Relaxed structures: InGaTe2

One point defect at a time was put into InGaTe2: In vacancy; Te vacancy; In interstitial. The perfect cell has 28 atoms. Its lattice was held, and the atoms relaxed.

A neutral In vacancy in InGaTe2 (R-3m), 28-atom cell, relaxed in PBEsol (VASP):
{"group": "R-3", "cell": {"a": 11.228, "c": 20.683}, "sites": [["Ga", "3b", 0, 0, 0.5], ["Ga", "18f", 0.032, 0.792, 0.1714], ["In", "18f", 0.0553, 0.811, 0.6672], ["Te", "6c", 0, 0, 0.2465], ["Te", "18f", 0.0444, 0.8151, 0.9133], ["Te", "18f", 0.0491, 0.8086, 0.4211]]}

A neutral Te vacancy in InGaTe2 (R-3m), 28-atom cell, relaxed in PBEsol (VASP):
{"group": "R3", "cell": {"a": 11.228, "c": 20.683}, "sites": [["Ga", "3a", 0, 0, 0.7179], ["Ga", "9b", 0.0531, 0.8015, 0.378], ["Ga", "9b", 0.14, 0.4276, 0.7146], ["In", "3a", 0, 0, 0.2131], ["In", "9b", 0.0473, 0.8086, 0.8816], ["In", "9b", 0.1416, 0.4215, 0.215], ["Te", "3a", 0, 0, 0.9685], ["Te", "9b", 0.0445, 0.8074, 0.1254], ["Te", "9b", 0.0509, 0.8134, 0.6353], ["Te", "9b", 0.1424, 0.4283, 0.4614], ["Te", "9b", 0.1447, 0.4297, 0.9688]]}

A neutral In interstitial in InGaTe2 (R-3m), 28-atom cell, relaxed in PBEsol (VASP):
{"group": "R3", "cell": {"a": 11.228, "c": 20.683}, "sites": [["Ga", "3a", 0, 0, 0.8515], ["Ga", "9b", 0.0406, 0.8066, 0.3757], ["Ga", "9b", 0.1352, 0.4223, 0.7092], ["In", "3a", 0, 0, 0.2081], ["In", "3a", 0, 0, 0.7083], ["In", "9b", 0.0603, 0.7983, 0.8769], ["In", "9b", 0.1516, 0.43, 0.21], ["Te", "3a", 0, 0, 0.454], ["Te", "3a", 0, 0, 0.9837], ["Te", "9b", 0.0456, 0.809, 0.1205], ["Te", "9b", 0.0544, 0.8082, 0.6291], ["Te", "9b", 0.1304, 0.4055, 0.4523], ["Te", "9b", 0.1419, 0.4331, 0.9625]]}
